Orthorhombic W2MoSi6 from first principles

The starting structure is that of WSi2 (P6_222), with 1/3 of the W replaced by Mo in one ordered arrangement.

PBEsol: plane-wave DFT (our DFT code), gave the structure
PBE0: hybrid DFT (VASP), at the PBEsol geometry
PET-OMAD-S+D3(BJ): machine-learned potential, relaxed for itself
r2SCAN: meta-GGA DFT (our DFT code), relaxed for itself

Computing times, on virtual CPUs of a shared Intel Xeon (Granite Rapids) server
Method | k-points | One run
PBEsol (our DFT code) | 6×6×4 | 34 s on 1 CPU
r2SCAN (our DFT code) | 6×6×4 | 28 s on 1 CPU
PBE0 (VASP) | 4×4×2 | not given
PET-OMAD-S+D3(BJ) | n/a | under 1 s on 1 CPU
One run is the wall time to compute the 9-atom cell from scratch, at fixed geometry with those k-points, plus any analysis of its bands, orbitals and charges, which differs between methods.

Spin-orbit coupling is left out of the properties listed below, though the crystal holds W.

Orthorhombic, C222 (No. 21), with a = 4.573 Å, b = 7.930 Å, c = 6.590 Å
Si 8l (0.247, 0.082, 0.667), 4g (0, 0.163, 0)
Mo 2b (0, 1/2, 0)
W 4k (1/4, 1/4, 0.333)

At 0 K, PBEsol finds no imaginary vibration at the zone centre.

Band gap (eV): PBEsol gives 0.00, PBE0 gives 1.02, r2SCAN gives 0.00
Formation energy (eV/atom): PBEsol gives −0.450, PET-OMAD-S+D3(BJ) gives −0.573, r2SCAN gives −0.309
Volume per atom (Å³): PBEsol gives 13.28, PET-OMAD-S+D3(BJ) gives 12.87, r2SCAN gives 13.33
Bulk modulus (GPa): PBEsol gives 230, PET-OMAD-S+D3(BJ) gives 228, r2SCAN gives 232
Highest TO phonon at Γ (cm⁻¹): PBEsol gives 421, PET-OMAD-S+D3(BJ) gives 432, r2SCAN gives 424

It has no band gap in PBEsol.